Monoclinic Sc4InN5 from first principles

Sc4InN5 was built from Sc4AlN5 (C2/m; itself made from ScN by substitution) by replacing Al by In.

How was it computed?
PBEsol: plane-wave DFT, gave the structure
HSE03: hybrid DFT, at the PBEsol geometry
PET-MAD-S 1.6: machine-learned potential, relaxed for itself

Computing times, on virtual CPUs of a shared Intel Xeon (Granite Rapids) server
Method | k-points | One run
PBEsol | 8×8×8 | 2.6 min on 1 CPU
r2SCAN+rVV10 | 8×8×8 | 2.4 min on 2 CPUs
HSE03 | 5×5×5 | 7.7 min on 2 CPUs
PET-MAD-S 1.6 | n/a | under 1 s on 1 CPU
One run is the wall time to compute the 10-atom cell from scratch, at fixed geometry with those k-points, plus any analysis of its bands, orbitals and charges, which differs between methods.

The HSE03 k-mesh misses a band edge, which was reached by a step of 0.10 eV along the PBEsol bands.

Where are the atoms?
data_Sc4InN5
_symmetry_space_group_name_H-M 'C2/m'
_symmetry_Int_Tables_number 12
_cell_length_a 10.536
_cell_length_b 3.194
_cell_length_c 7.79
_cell_angle_alpha 90
_cell_angle_beta 119.31
_cell_angle_gamma 90
loop_
_atom_site_label
_atom_site_fract_x
_atom_site_fract_y
_atom_site_fract_z
N1 0.2952 0 0.6916
N2 0.1049 0 0.8943
N3 0 0.5 0.5
In1 0 0.5 0
Sc1 0.1005 0 0.4014
Sc2 0.3009 0 0.2014

Sc has 6 N at 2.19 to 2.27 Å; In has 6 N at 2.31 Å.

What does the calculation predict?
Property | Method and value
Band gap (eV) | PBEsol gives 0.68, HSE03 gives 1.59
Formation energy (eV/atom) | PBEsol gives −1.595, PET-MAD-S 1.6 gives −1.763
Volume per atom (Å³) | PBEsol gives 11.43, PET-MAD-S 1.6 gives 11.56
Mean static permittivity | PBEsol gives 46.0
Bulk modulus (GPa) | PBEsol gives 205, PET-MAD-S 1.6 gives 189
Harmonic-mean electron mass (m_e) | PBEsol gives 0.411

In PBEsol the gap is indirect; the valence edge is mainly N p; the conduction edge is mainly Sc d.

What is known of its stability?
At 0 K, PBEsol finds no imaginary vibration at the zone centre.